Relaxed structures: Lu2AlNbO7

Biaxial strain was applied to Lu2AlNbO7 in the (001) plane. Positive strain is tensile. Indices refer to the conventional cell of the ordered crystal (Cm). The atoms and the rest of the lattice relaxed, so that the only stress is the imposed one.

Lu2AlNbO7 (Cm), relaxed in LAK (VASP):
{"group": "Cm", "cell": {"a": 6.736, "b": 9.239, "c": 5.233, "beta": 101.14}, "sites": [["Al", "2a", 0.2616, 0.5, 0.5946], ["Lu", "4b", 0.0066, 0.3088, 0.9933], ["Nb", "2a", 0.2487, 0, 0.4035], ["O", "2a", 0.0687, 0.5, 0.3009], ["O", "2a", 0.3968, 0, 0.7533], ["O", "2a", 0.4873, 0.5, 0.467], ["O", "4b", 0.2423, 0.1732, 0.2079], ["O", "4b", 0.2695, 0.3408, 0.7891]]}

Lu2AlNbO7 (Cm), relaxed in vdW-DF-cx (SIESTA):
{"group": "Cm", "cell": {"a": 6.674, "b": 9.125, "c": 5.201, "beta": 100.66}, "sites": [["Al", "2a", 0.2425, 0, 0.4059], ["Lu", "4b", 0.495, 0.1931, 0.0069], ["Nb", "2a", 0.247, 0.5, 0.5951], ["O", "2a", 0.0078, 0, 0.5292], ["O", "2a", 0.0961, 0.5, 0.249], ["O", "2a", 0.435, 0, 0.7053], ["O", "4b", 0.2325, 0.1635, 0.212], ["O", "4b", 0.2583, 0.3257, 0.7888]]}

Lu2AlNbO7 (Cm), -0.8% biaxial strain in the (001) plane, relaxed in r2SCAN (VASP):
{"group": "Cm", "cell": {"a": 6.613, "b": 9.096, "c": 5.236, "beta": 100.59}, "sites": [["Al", "2a", 0.2599, 0.5, 0.5937], ["Lu", "4b", 0.0048, 0.3077, 0.9927], ["Nb", "2a", 0.2532, 0, 0.405], ["O", "2a", 0.0676, 0.5, 0.3003], ["O", "2a", 0.399, 0, 0.7498], ["O", "2a", 0.4911, 0.5, 0.4693], ["O", "4b", 0.2412, 0.1731, 0.211], ["O", "4b", 0.2687, 0.3391, 0.7874]]}

Lu2AlNbO7 (Cm), -0.8% biaxial strain in the (001) plane, relaxed in PBEsol (VASP):
{"group": "Cm", "cell": {"a": 6.572, "b": 9.083, "c": 5.24, "beta": 100.53}, "sites": [["Al", "2a", 0.2563, 0.5, 0.5965], ["Lu", "4b", 0.0042, 0.3083, 0.9923], ["Nb", "2a", 0.2536, 0, 0.404], ["O", "2a", 0.067, 0.5, 0.297], ["O", "2a", 0.4064, 0, 0.7462], ["O", "2a", 0.4928, 0.5, 0.4762], ["O", "4b", 0.239, 0.1727, 0.2089], ["O", "4b", 0.2688, 0.3373, 0.7889]]}

Lu2AlNbO7 (Cm), -0.8% biaxial strain in the (001) plane, relaxed in LAK (VASP):
{"group": "Cm", "cell": {"a": 6.682, "b": 9.165, "c": 5.278, "beta": 100.94}, "sites": [["Al", "2a", 0.2392, 0, 0.4056], ["Lu", "4b", 0.4941, 0.1909, 0.0068], ["Nb", "2a", 0.2496, 0.5, 0.5955], ["O", "2a", 0.0128, 0, 0.5329], ["O", "2a", 0.1025, 0.5, 0.2479], ["O", "2a", 0.4309, 0, 0.6986], ["O", "4b", 0.2305, 0.1599, 0.2118], ["O", "4b", 0.2579, 0.326, 0.7912]]}

Lu2AlNbO7 (Cm), -0.8% biaxial strain in the (001) plane, relaxed in vdW-DF-cx (SIESTA):
{"group": "Cm", "cell": {"a": 6.62, "b": 9.052, "c": 5.24, "beta": 100.36}, "sites": [["Al", "2a", 0.2443, 0, 0.4065], ["Lu", "4b", 0.4953, 0.1934, 0.007], ["Nb", "2a", 0.2456, 0.5, 0.5939], ["O", "2a", 0.0084, 0, 0.5291], ["O", "2a", 0.0952, 0.5, 0.25], ["O", "2a", 0.4344, 0, 0.7056], ["O", "4b", 0.2327, 0.1643, 0.2132], ["O", "4b", 0.2581, 0.3247, 0.7872]]}

Lu2AlNbO7 (Cm), +0.8% biaxial strain in the (001) plane, relaxed in r2SCAN (VASP):
{"group": "Cm", "cell": {"a": 6.72, "b": 9.243, "c": 5.156, "beta": 101.12}, "sites": [["Al", "2a", 0.2625, 0.5, 0.5952], ["Lu", "4b", 0.0057, 0.3083, 0.9931], ["Nb", "2a", 0.2496, 0, 0.4024], ["O", "2a", 0.0671, 0.5, 0.3], ["O", "2a", 0.398, 0, 0.7509], ["O", "2a", 0.4918, 0.5, 0.4699], ["O", "4b", 0.2407, 0.171, 0.2079], ["O", "4b", 0.2692, 0.3405, 0.7899]]}

Lu2AlNbO7 (Cm), +0.8% biaxial strain in the (001) plane, relaxed in PBEsol (VASP):
{"group": "Cm", "cell": {"a": 6.678, "b": 9.23, "c": 5.158, "beta": 101.1}, "sites": [["Al", "2a", 0.2599, 0.5, 0.5975], ["Lu", "4b", 0.005, 0.3087, 0.9928], ["Nb", "2a", 0.2507, 0, 0.4015], ["O", "2a", 0.0659, 0.5, 0.2973], ["O", "2a", 0.4039, 0, 0.7484], ["O", "2a", 0.4934, 0.5, 0.4748], ["O", "4b", 0.239, 0.1709, 0.2061], ["O", "4b", 0.2692, 0.3389, 0.7914]]}

Lu2AlNbO7 (Cm), +0.8% biaxial strain in the (001) plane, relaxed in LAK (VASP):
{"group": "Cm", "cell": {"a": 6.79, "b": 9.313, "c": 5.196, "beta": 101.36}, "sites": [["Al", "2a", 0.2375, 0, 0.4047], ["Lu", "4b", 0.4932, 0.1913, 0.0068], ["Nb", "2a", 0.2529, 0.5, 0.5976], ["O", "2a", 0.0119, 0, 0.5312], ["O", "2a", 0.1029, 0.5, 0.2465], ["O", "2a", 0.4312, 0, 0.6996], ["O", "4b", 0.2304, 0.1586, 0.2098], ["O", "4b", 0.2582, 0.3279, 0.7937]]}

Lu2AlNbO7 (Cm), +0.8% biaxial strain in the (001) plane, relaxed in vdW-DF-cx (SIESTA):
{"group": "Cm", "cell": {"a": 6.727, "b": 9.198, "c": 5.162, "beta": 100.95}, "sites": [["Al", "2a", 0.241, 0, 0.4051], ["Lu", "4b", 0.4946, 0.1928, 0.0067], ["Nb", "2a", 0.2487, 0.5, 0.5965], ["O", "2a", 0.0076, 0, 0.5292], ["O", "2a", 0.0968, 0.5, 0.2484], ["O", "2a", 0.4353, 0, 0.7053], ["O", "4b", 0.2322, 0.1628, 0.2106], ["O", "4b", 0.2585, 0.3268, 0.7905]]}

Lu2AlNbO7 (Cm), +1.6% biaxial strain in the (001) plane, relaxed in r2SCAN (VASP):
{"group": "Cm", "cell": {"a": 6.773, "b": 9.317, "c": 5.115, "beta": 101.4}, "sites": [["Al", "2a", 0.2364, 0, 0.4039], ["Lu", "4b", 0.4939, 0.1913, 0.0065], ["Nb", "2a", 0.2524, 0.5, 0.599], ["O", "2a", 0.008, 0, 0.5295], ["O", "2a", 0.1023, 0.5, 0.2488], ["O", "2a", 0.4328, 0, 0.7005], ["O", "4b", 0.2305, 0.1589, 0.2089], ["O", "4b", 0.2597, 0.33, 0.7938]]}

Lu2AlNbO7 (Cm), +1.6% biaxial strain in the (001) plane, relaxed in PBEsol (VASP):
{"group": "Cm", "cell": {"a": 6.731, "b": 9.303, "c": 5.117, "beta": 101.37}, "sites": [["Al", "2a", 0.2614, 0.5, 0.5983], ["Lu", "4b", 0.0055, 0.309, 0.9931], ["Nb", "2a", 0.2489, 0, 0.4002], ["O", "2a", 0.0657, 0.5, 0.2971], ["O", "2a", 0.4031, 0, 0.7491], ["O", "2a", 0.4936, 0.5, 0.4747], ["O", "4b", 0.2388, 0.1699, 0.2046], ["O", "4b", 0.2695, 0.3396, 0.7927]]}

Lu2AlNbO7 (Cm), +1.6% biaxial strain in the (001) plane, relaxed in LAK (VASP):
{"group": "Cm", "cell": {"a": 6.844, "b": 9.387, "c": 5.161, "beta": 101.71}, "sites": [["Al", "2a", 0.2638, 0.5, 0.5965], ["Lu", "4b", 0.0066, 0.3091, 0.9933], ["Nb", "2a", 0.2453, 0, 0.4009], ["O", "2a", 0.0692, 0.5, 0.3], ["O", "2a", 0.3976, 0, 0.7533], ["O", "2a", 0.489, 0.5, 0.4707], ["O", "4b", 0.2412, 0.1709, 0.2043], ["O", "4b", 0.2698, 0.342, 0.7916]]}

Lu2AlNbO7 (Cm), +1.6% biaxial strain in the (001) plane, relaxed in vdW-DF-cx (SIESTA):
{"group": "Cm", "cell": {"a": 6.78, "b": 9.271, "c": 5.124, "beta": 101.24}, "sites": [["Al", "2a", 0.2397, 0, 0.4042], ["Lu", "4b", 0.4942, 0.1924, 0.0064], ["Nb", "2a", 0.2506, 0.5, 0.5978], ["O", "2a", 0.0072, 0, 0.5287], ["O", "2a", 0.0972, 0.5, 0.248], ["O", "2a", 0.4354, 0, 0.7054], ["O", "4b", 0.2319, 0.1621, 0.2093], ["O", "4b", 0.2589, 0.328, 0.7923]]}

Lu2AlNbO7 (Cm), +1.6% biaxial strain in the (001) plane, other dimensions held, relaxed in r2SCAN (VASP):
{"group": "Cm", "cell": {"a": 6.773, "b": 9.317, "c": 5.199, "beta": 101.02}, "sites": [["Al", "2a", 0.2629, 0.5, 0.5968], ["Lu", "4b", 0.0056, 0.3091, 0.9925], ["Nb", "2a", 0.2486, 0, 0.402], ["O", "2a", 0.0686, 0.5, 0.3012], ["O", "2a", 0.3991, 0, 0.7481], ["O", "2a", 0.4938, 0.5, 0.4751], ["O", "4b", 0.2383, 0.1685, 0.204], ["O", "4b", 0.2696, 0.3411, 0.7919]]}

Lu2AlNbO7 (Cm), +1.6% biaxial strain in the (001) plane, other dimensions held, relaxed in PBEsol (VASP):
{"group": "Cm", "cell": {"a": 6.731, "b": 9.303, "c": 5.201, "beta": 100.99}, "sites": [["Al", "2a", 0.2607, 0.5, 0.5991], ["Lu", "4b", 0.005, 0.3095, 0.9923], ["Nb", "2a", 0.2498, 0, 0.401], ["O", "2a", 0.067, 0.5, 0.2989], ["O", "2a", 0.4042, 0, 0.746], ["O", "2a", 0.4953, 0.5, 0.4786], ["O", "4b", 0.2367, 0.1685, 0.2023], ["O", "4b", 0.2698, 0.3397, 0.7937]]}

Lu2AlNbO7 (Cm), +1.6% biaxial strain in the (001) plane, other dimensions held, relaxed in LAK (VASP):
{"group": "Cm", "cell": {"a": 6.844, "b": 9.387, "c": 5.238, "beta": 101.32}, "sites": [["Al", "2a", 0.2367, 0, 0.4031], ["Lu", "4b", 0.4935, 0.1906, 0.0066], ["Nb", "2a", 0.2537, 0.5, 0.5979], ["O", "2a", 0.01, 0, 0.5272], ["O", "2a", 0.1019, 0.5, 0.2489], ["O", "2a", 0.4298, 0, 0.6985], ["O", "4b", 0.2302, 0.158, 0.2081], ["O", "4b", 0.2603, 0.3304, 0.7976]]}

Lu2AlNbO7 (Cm), +1.6% biaxial strain in the (001) plane, other dimensions held, relaxed in vdW-DF-cx (SIESTA):
{"group": "Cm", "cell": {"a": 6.78, "b": 9.271, "c": 5.204, "beta": 100.83}, "sites": [["Al", "2a", 0.2406, 0, 0.4034], ["Lu", "4b", 0.4946, 0.1919, 0.0072], ["Nb", "2a", 0.2497, 0.5, 0.5968], ["O", "2a", 0.0055, 0, 0.5241], ["O", "2a", 0.0956, 0.5, 0.2513], ["O", "2a", 0.4341, 0, 0.7041], ["O", "4b", 0.2316, 0.1622, 0.2083], ["O", "4b", 0.261, 0.3294, 0.7946]]}
